Relaxed structures: MgCu2SiS4

In MgCu2SiS4, one S atom in 16 (site 2 of 3) was replaced by Br, Sb or Te. All runs used one cell of 32 atoms, in which the atoms and the lattice relaxed.

Br substituting for S (site 2 of 3) in MgCu2SiS4 (Pmn21), 1 in 16, spin-polarized, relaxed in HSE06:
32
Lattice="0 6.5026 6.3801 0 -6.4501 6.3245 7.5598 0.0263 6.3523" pbc="T T T"
Cu 2.177 1.052 2.937
Mg 0 -2.169 3.367
Br 0 2.051 3.732
S 2.112 -1.015 4.014
Si 0 -4.365 6.337
Cu 5.711 -1.187 6.366
Cu 1.934 -1.044 6.353
Mg 3.726 2.284 6.443
Si 0 2.143 6.657
S 0 -2.29 6.891
S 1.759 -5.4 7.007
S 5.801 1.077 7.035
S 1.757 1.08 7.331
S 0 4.2 7.297
S 3.776 -1.975 7.446
Mg 0 -2.02 9.325
Cu 5.383 1.079 9.289
Si 3.76 -2.058 9.592
Cu 1.944 1.147 9.643
Si 3.8 4.418 9.62
S 3.765 -4.08 10.28
S 3.795 2.397 10.308
S 2.024 -1.077 10.379
S 5.447 -0.989 10.366
S 5.536 5.399 10.406
S 0 2.04 10.581
Cu 1.849 -1.161 12.718
Cu 5.626 -1.018 12.705
Mg 3.834 2.31 12.795
S 5.803 1.106 13.683
S 3.784 -1.948 13.799
Cu 5.616 1.173 15.995

Br substituting for S (site 2 of 3) in MgCu2SiS4 (Pmn21), 1 in 16, spin-polarized, relaxed in PBEsol:
32
Lattice="0 6.3891 6.3025 0 -6.3214 6.2312 7.5123 0.0338 6.2669" pbc="T T T"
Cu 2.151 1.052 2.912
Mg 0 -2.123 3.315
Br 0 2.042 3.682
S 2.082 -0.95 3.988
Si 0 -4.294 6.257
Cu 5.666 -1.173 6.289
Cu 1.922 -1.024 6.266
Mg 3.696 2.23 6.36
Si 0 2.096 6.513
S 0 -2.192 6.747
S 1.759 -5.335 6.942
S 5.753 1.02 6.978
S 0 4.169 7.165
S 3.751 -1.888 7.304
S 1.745 1.028 7.261
Mg 0 -1.868 9.164
Cu 5.361 1.086 9.178
Si 3.746 -1.995 9.459
Cu 1.923 1.125 9.514
Si 3.766 4.36 9.495
S 3.757 -4.041 10.111
S 3.755 2.315 10.146
S 2.016 -1.02 10.289
S 5.43 -0.917 10.255
S 5.496 5.336 10.324
S 0 1.958 10.412
Cu 5.591 -0.991 12.533
Cu 1.846 -1.139 12.556
Mg 3.817 2.264 12.627
S 5.767 1.061 13.528
S 3.761 -1.854 13.571
Cu 5.589 1.159 15.781

Br substituting for S (site 2 of 3) in MgCu2SiS4 (Pmn21), 1 in 16, spin-polarized, relaxed in r2SCAN:
32
Lattice="0 6.4442 6.3473 0 -6.3873 6.287 7.5344 0.0284 6.3171" pbc="T T T"
Cu 2.179 1.044 2.922
Mg 0 -2.138 3.341
Br 0 2.036 3.708
S 2.097 -0.983 4.008
Si 0 -4.328 6.303
Cu 5.683 -1.175 6.332
Cu 1.927 -1.031 6.314
Mg 3.711 2.252 6.403
Si 0 2.119 6.611
S 0 -2.24 6.838
S 1.759 -5.366 6.987
S 5.775 1.049 7.017
S 0 4.19 7.237
S 1.753 1.053 7.307
S 3.762 -1.936 7.384
Cu 5.355 1.072 9.239
Mg 0 -1.959 9.268
Si 3.751 -2.029 9.536
Cu 1.933 1.128 9.587
Si 3.783 4.386 9.566
S 3.762 -4.064 10.208
S 3.773 2.352 10.238
S 2.019 -1.051 10.349
S 5.437 -0.955 10.325
S 5.516 5.365 10.379
S 0 2.003 10.508
Cu 1.852 -1.147 12.649
Cu 5.608 -1.002 12.631
Mg 3.823 2.281 12.72
S 5.781 1.082 13.624
S 3.773 -1.908 13.701
Cu 5.602 1.157 15.904

Br substituting for S (site 2 of 3) in MgCu2SiS4 (Pmn21), 1 in 16, spin-polarized, relaxed in r2SCAN+D3(BJ)-ATM:
32
Lattice="0 6.4184 6.3286 0 -6.353 6.2596 7.5021 0.0327 6.2941" pbc="T T T"
Cu 2.17 1.044 2.908
Mg 0 -2.121 3.336
Br 0 2.023 3.693
S 2.087 -0.972 3.995
Si 0 -4.305 6.275
Cu 5.658 -1.169 6.307
Cu 1.919 -1.023 6.288
Mg 3.693 2.247 6.382
Si 0 2.122 6.588
S 0 -2.222 6.809
S 1.756 -5.34 6.955
S 5.746 1.046 6.989
S 0 4.183 7.224
S 1.746 1.052 7.28
S 3.745 -1.92 7.355
Mg 0 -1.942 9.229
Cu 5.332 1.077 9.202
Si 3.735 -2.014 9.501
Si 3.767 4.372 9.536
Cu 1.925 1.128 9.551
S 3.746 -4.042 10.172
S 3.756 2.343 10.206
S 2.005 -1.041 10.313
S 5.415 -0.939 10.289
S 5.497 5.345 10.347
S 0 1.999 10.466
Cu 1.844 -1.136 12.601
Cu 5.584 -0.99 12.582
Mg 3.809 2.28 12.676
S 3.757 -1.887 13.649
S 5.756 1.085 13.574
Cu 5.577 1.161 15.845

Br substituting for S (site 2 of 3) in MgCu2SiS4 (Pmn21), 1 in 16, spin-polarized, relaxed in HISS:
32
Lattice="0 6.481 6.3694 0 -6.4293 6.3145 7.5413 0.0259 6.342" pbc="T T T"
Cu 2.163 1.051 2.933
Mg 0 -2.154 3.369
Br 0 2.034 3.725
S 2.115 -1.017 4.002
Si 0 -4.351 6.325
Cu 1.93 -1.039 6.339
Cu 5.698 -1.182 6.355
Mg 3.717 2.275 6.425
Si 0 2.138 6.667
S 0 -2.291 6.878
S 1.751 -5.375 6.99
S 5.791 1.08 7.018
S 1.748 1.084 7.319
S 0 4.18 7.295
S 3.766 -1.973 7.442
Mg 0 -2.016 9.307
Cu 5.378 1.077 9.275
Si 3.75 -2.053 9.574
Cu 1.936 1.142 9.631
Si 3.792 4.402 9.602
S 3.755 -4.061 10.261
S 5.426 -0.991 10.344
S 3.787 2.395 10.288
S 2.023 -1.083 10.358
S 5.518 5.372 10.385
S 0 2.039 10.571
Cu 1.844 -1.157 12.697
Cu 5.611 -1.013 12.681
Mg 3.824 2.301 12.767
S 5.794 1.11 13.661
S 3.776 -1.947 13.784
Cu 5.605 1.167 15.973

Sb substituting for S (site 2 of 3) in MgCu2SiS4 (Pmn21), 1 in 16, spin-polarized, relaxed in HSE06:
32
Lattice="0 6.5314 6.3108 0 -6.506 6.2846 7.5844 0.0127 6.2977" pbc="T T T"
Cu 2.137 1.003 2.963
Mg 0 -2.19 3.302
S 2.129 -1.099 3.974
Sb 0 1.945 3.996
Si 0 -4.381 6.303
Cu 5.739 -1.196 6.307
Cu 1.926 -1.074 6.306
Mg 3.747 2.28 6.383
Si 0 2.129 6.473
S 0 -2.315 6.871
S 1.748 -5.44 6.979
S 5.836 1.078 6.992
S 1.744 1.089 7.215
S 0 4.174 7.159
S 3.785 -2.004 7.359
Mg 0 -2.012 9.333
Cu 5.448 1.015 9.261
Si 3.743 -2.098 9.502
Cu 1.957 1.195 9.52
Si 3.841 4.421 9.515
S 3.735 -4.133 10.182
S 3.849 2.386 10.195
S 5.456 -1.087 10.272
S 2.066 -1.027 10.279
S 5.519 5.492 10.292
S 0 2.045 10.477
Cu 1.845 -1.183 12.604
Cu 5.658 -1.062 12.604
Mg 3.838 2.292 12.681
S 5.84 1.101 13.512
S 3.799 -1.992 13.657
Cu 5.627 1.207 15.817

Sb substituting for S (site 2 of 3) in MgCu2SiS4 (Pmn21), 1 in 16, spin-polarized, relaxed in PBEsol:
32
Lattice="0 6.4261 6.2494 0 -6.3716 6.1929 7.5375 0.0273 6.2211" pbc="T T T"
Cu 2.134 1.016 2.93
Mg 0 -2.108 3.271
Sb 0 1.907 3.904
S 2.115 -1.021 3.954
Si 0 -4.301 6.219
Cu 5.698 -1.169 6.239
Cu 1.919 -1.046 6.227
Mg 3.714 2.237 6.315
Si 0 2.101 6.376
S 0 -2.208 6.729
S 1.749 -5.372 6.907
S 5.788 1.027 6.935
S 0 4.159 7.065
S 3.764 -1.908 7.23
S 1.732 1.042 7.157
Mg 0 -1.908 9.185
Cu 5.403 1.043 9.151
Si 3.724 -2.028 9.383
Cu 1.931 1.18 9.409
Si 3.813 4.37 9.411
S 3.745 -4.085 10.027
S 3.792 2.314 10.055
S 2.045 -0.967 10.2
S 5.423 -0.993 10.175
S 5.493 5.432 10.228
S 0 1.989 10.318
Cu 5.618 -1.018 12.448
Cu 1.84 -1.141 12.46
Mg 3.823 2.264 12.536
S 5.806 1.069 13.378
S 3.773 -1.88 13.451
Cu 5.606 1.208 15.63

Sb substituting for S (site 2 of 3) in MgCu2SiS4 (Pmn21), 1 in 16, spin-polarized, relaxed in r2SCAN:
32
Lattice="0 6.4757 6.2805 0 -6.4416 6.2451 7.5676 0.0171 6.2628" pbc="T T T"
Cu 2.128 1.011 2.966
Mg 0 -2.152 3.284
Sb 0 1.946 3.948
S 2.123 -1.069 3.969
Si 0 -4.345 6.266
Cu 5.723 -1.175 6.276
Cu 1.927 -1.065 6.269
Mg 3.737 2.247 6.346
Si 0 2.114 6.423
S 0 -2.263 6.807
S 1.75 -5.406 6.959
S 5.818 1.052 6.977
S 0 4.169 7.112
S 1.74 1.062 7.185
S 3.779 -1.964 7.298
Cu 5.439 1.028 9.229
Mg 0 -1.946 9.265
Si 3.738 -2.07 9.447
Cu 1.943 1.176 9.461
Si 3.829 4.388 9.464
S 3.754 -4.119 10.109
S 3.814 2.34 10.126
S 5.445 -1.052 10.231
S 2.061 -1.002 10.248
S 5.507 5.457 10.266
S 0 2.01 10.402
Cu 1.845 -1.158 12.539
Cu 5.64 -1.048 12.532
Mg 3.831 2.264 12.609
S 5.827 1.079 13.448
S 3.788 -1.947 13.561
Cu 5.625 1.193 15.724

Sb substituting for S (site 2 of 3) in MgCu2SiS4 (Pmn21), 1 in 16, spin-polarized, relaxed in r2SCAN+D3(BJ)-ATM:
32
Lattice="0 6.447 6.2592 0 -6.4091 6.2199 7.5357 0.0189 6.2395" pbc="T T T"
Cu 2.121 1.006 2.949
Mg 0 -2.136 3.275
Sb 0 1.94 3.931
S 2.113 -1.061 3.956
Si 0 -4.323 6.24
Cu 1.92 -1.057 6.244
Cu 5.698 -1.17 6.253
Mg 3.721 2.237 6.325
Si 0 2.106 6.399
S 0 -2.246 6.778
S 1.745 -5.382 6.93
S 5.791 1.046 6.95
S 0 4.154 7.091
S 1.735 1.057 7.161
S 3.763 -1.953 7.269
Mg 0 -1.928 9.223
Cu 5.415 1.025 9.189
Si 3.721 -2.058 9.412
Cu 1.936 1.176 9.427
Si 3.814 4.37 9.432
S 3.736 -4.1 10.074
S 3.8 2.328 10.094
S 2.048 -0.993 10.212
S 5.423 -1.042 10.195
S 5.487 5.435 10.232
S 0 2.003 10.36
Cu 1.838 -1.152 12.493
Cu 5.616 -1.038 12.483
Mg 3.815 2.256 12.564
S 5.801 1.076 13.401
S 3.772 -1.934 13.508
Cu 5.599 1.194 15.666

Sb substituting for S (site 2 of 3) in MgCu2SiS4 (Pmn21), 1 in 16, spin-polarized, relaxed in HISS:
32
Lattice="0 6.513 6.2956 0 -6.4879 6.2697 7.5681 0.0126 6.2827" pbc="T T T"
Cu 2.124 0.992 2.958
Mg 0 -2.182 3.295
S 2.129 -1.105 3.96
Sb 0 1.96 4
Si 0 -4.372 6.287
Cu 5.727 -1.188 6.291
Cu 1.924 -1.073 6.29
Mg 3.742 2.268 6.363
Si 0 2.123 6.467
S 0 -2.32 6.856
S 1.739 -5.418 6.962
S 5.829 1.083 6.975
S 0 4.155 7.144
S 1.736 1.091 7.194
S 3.777 -2.006 7.348
Cu 5.444 1.005 9.24
Mg 0 -1.99 9.308
Si 3.735 -2.094 9.477
Cu 1.953 1.193 9.498
Si 3.833 4.407 9.49
S 3.721 -4.115 10.155
S 5.439 -1.093 10.243
S 2.068 -1.028 10.249
S 3.847 2.386 10.168
S 5.5 5.472 10.262
S 0 2.043 10.459
Cu 1.841 -1.176 12.574
Cu 5.644 -1.06 12.573
Mg 3.826 2.28 12.646
S 5.832 1.104 13.477
S 3.791 -1.994 13.631
Cu 5.615 1.206 15.78

Te substituting for S (site 2 of 3) in MgCu2SiS4 (Pmn21), 1 in 16, relaxed in HSE06:
32
Lattice="0 6.5104 6.2896 0 -6.4774 6.2553 7.6368 0.0165 6.2725" pbc="T T T"
Cu 2.137 1.073 3.004
Mg 0 -2.195 3.285
S 2.125 -1.068 3.935
Te 0 1.996 4.028
Si 0 -4.387 6.29
Cu 5.757 -1.177 6.285
Cu 1.931 -1.098 6.262
Mg 3.793 2.262 6.346
Si 0 2.127 6.482
S 0 -2.317 6.861
S 1.756 -5.416 6.982
S 5.881 1.077 6.999
S 0 4.172 7.105
S 1.747 1.08 7.159
S 3.811 -1.992 7.313
Mg 0 -1.954 9.299
Cu 5.5 1.09 9.277
Si 3.805 -2.089 9.457
Cu 1.924 1.164 9.462
Si 3.832 4.405 9.475
S 3.849 -4.115 10.125
S 3.787 2.379 10.142
S 5.511 -1.051 10.207
S 2.099 -1.047 10.234
S 5.538 5.447 10.251
S 0 2.028 10.442
Cu 5.706 -1.081 12.534
Cu 1.88 -1.161 12.558
Mg 3.843 2.278 12.619
S 5.89 1.097 13.432
S 3.825 -1.975 13.585
Cu 5.713 1.18 15.735

Te substituting for S (site 2 of 3) in MgCu2SiS4 (Pmn21), 1 in 16, relaxed in PBEsol:
32
Lattice="0 6.3965 6.2289 0 -6.3387 6.1689 7.593 0.0289 6.1989" pbc="T T T"
Cu 2.123 1.063 2.971
Mg 0 -2.132 3.258
S 2.108 -1.007 3.919
Te 0 1.989 3.943
Si 0 -4.31 6.211
Cu 5.721 -1.156 6.218
Cu 1.92 -1.071 6.188
Mg 3.767 2.217 6.274
Si 0 2.104 6.403
S 0 -2.212 6.728
S 1.758 -5.341 6.919
S 5.835 1.027 6.949
S 0 4.163 7.018
S 1.739 1.034 7.099
S 3.789 -1.895 7.19
Mg 0 -1.799 9.154
Cu 5.47 1.091 9.17
Si 3.785 -2.027 9.344
Cu 1.899 1.149 9.346
Si 3.808 4.34 9.374
S 3.84 -4.076 9.97
S 3.753 2.292 10
S 5.485 -0.978 10.118
S 2.089 -0.981 10.161
S 5.504 5.387 10.191
S 0 1.954 10.293
Cu 1.872 -1.127 12.417
Cu 5.673 -1.042 12.387
Mg 3.826 2.246 12.473
S 5.854 1.063 13.298
S 3.804 -1.866 13.389
Cu 5.694 1.178 15.545

Te substituting for S (site 2 of 3) in MgCu2SiS4 (Pmn21), 1 in 16, relaxed in r2SCAN:
32
Lattice="0 6.4529 6.2644 0 -6.41 6.2198 7.6154 0.0215 6.2421" pbc="T T T"
Cu 2.129 1.063 2.992
Mg 0 -2.161 3.27
S 2.117 -1.042 3.933
Te 0 1.995 3.991
Cu 1.927 -1.082 6.23
Si 0 -4.348 6.257
Cu 5.737 -1.161 6.256
Mg 3.782 2.233 6.313
Si 0 2.115 6.451
S 0 -2.263 6.806
S 1.757 -5.379 6.963
S 5.858 1.053 6.986
S 1.744 1.057 7.138
S 0 4.171 7.066
S 3.8 -1.949 7.259
Mg 0 -1.875 9.239
Cu 5.486 1.084 9.234
Si 3.795 -2.062 9.41
Cu 1.911 1.15 9.41
Si 3.821 4.37 9.432
S 3.846 -4.1 10.058
S 3.77 2.331 10.08
S 2.094 -1.015 10.21
S 5.498 -1.021 10.175
S 5.521 5.416 10.232
S 0 1.992 10.378
Cu 1.879 -1.139 12.498
Cu 5.688 -1.061 12.472
Mg 3.833 2.254 12.555
S 5.871 1.079 13.38
S 3.815 -1.928 13.501
Cu 5.705 1.172 15.653

Te substituting for S (site 2 of 3) in MgCu2SiS4 (Pmn21), 1 in 16, relaxed in r2SCAN+D3(BJ)-ATM:
32
Lattice="0 6.4223 6.2412 0 -6.3765 6.1935 7.5854 0.0229 6.2173" pbc="T T T"
Cu 2.121 1.059 2.979
Mg 0 -2.147 3.259
S 2.106 -1.034 3.919
Te 0 1.995 3.97
Si 0 -4.327 6.23
Cu 5.715 -1.155 6.233
Cu 1.92 -1.077 6.204
Mg 3.766 2.219 6.29
Si 0 2.109 6.424
S 0 -2.246 6.777
S 1.753 -5.353 6.935
S 5.832 1.046 6.958
S 0 4.157 7.043
S 1.739 1.051 7.11
S 3.785 -1.938 7.227
Mg 0 -1.848 9.196
Cu 5.465 1.082 9.196
Si 3.78 -2.05 9.372
Cu 1.903 1.146 9.372
Si 3.805 4.349 9.396
S 3.831 -4.083 10.02
S 3.754 2.317 10.044
S 5.479 -1.011 10.136
S 2.085 -1.007 10.172
S 5.501 5.393 10.196
S 0 1.982 10.333
Cu 1.871 -1.132 12.45
Cu 5.666 -1.054 12.421
Mg 3.819 2.242 12.507
S 5.846 1.074 13.327
S 3.8 -1.915 13.445
Cu 5.682 1.169 15.589

Te substituting for S (site 2 of 3) in MgCu2SiS4 (Pmn21), 1 in 16, relaxed in HISS:
32
Lattice="0 6.4916 6.2725 0 -6.4606 6.2403 7.6215 0.0155 6.2564" pbc="T T T"
Cu 2.128 1.07 3
Mg 0 -2.185 3.275
S 2.127 -1.072 3.92
Te 0 1.993 4.025
Cu 1.928 -1.096 6.245
Si 0 -4.377 6.273
Cu 5.746 -1.173 6.269
Mg 3.787 2.249 6.328
Si 0 2.117 6.466
S 0 -2.321 6.846
S 1.746 -5.396 6.963
S 5.876 1.08 6.979
S 1.738 1.082 7.138
S 0 4.149 7.085
S 3.804 -1.994 7.301
Mg 0 -1.949 9.277
Cu 5.493 1.085 9.256
Si 3.797 -2.084 9.432
Cu 1.922 1.162 9.44
Si 3.825 4.392 9.448
S 3.84 -4.096 10.099
S 3.782 2.38 10.115
S 2.099 -1.05 10.202
S 5.495 -1.057 10.177
S 5.522 5.426 10.218
S 0 2.026 10.421
Cu 1.876 -1.158 12.526
Cu 5.693 -1.081 12.502
Mg 3.835 2.265 12.585
S 5.883 1.098 13.395
S 3.817 -1.978 13.557
Cu 5.7 1.177 15.697
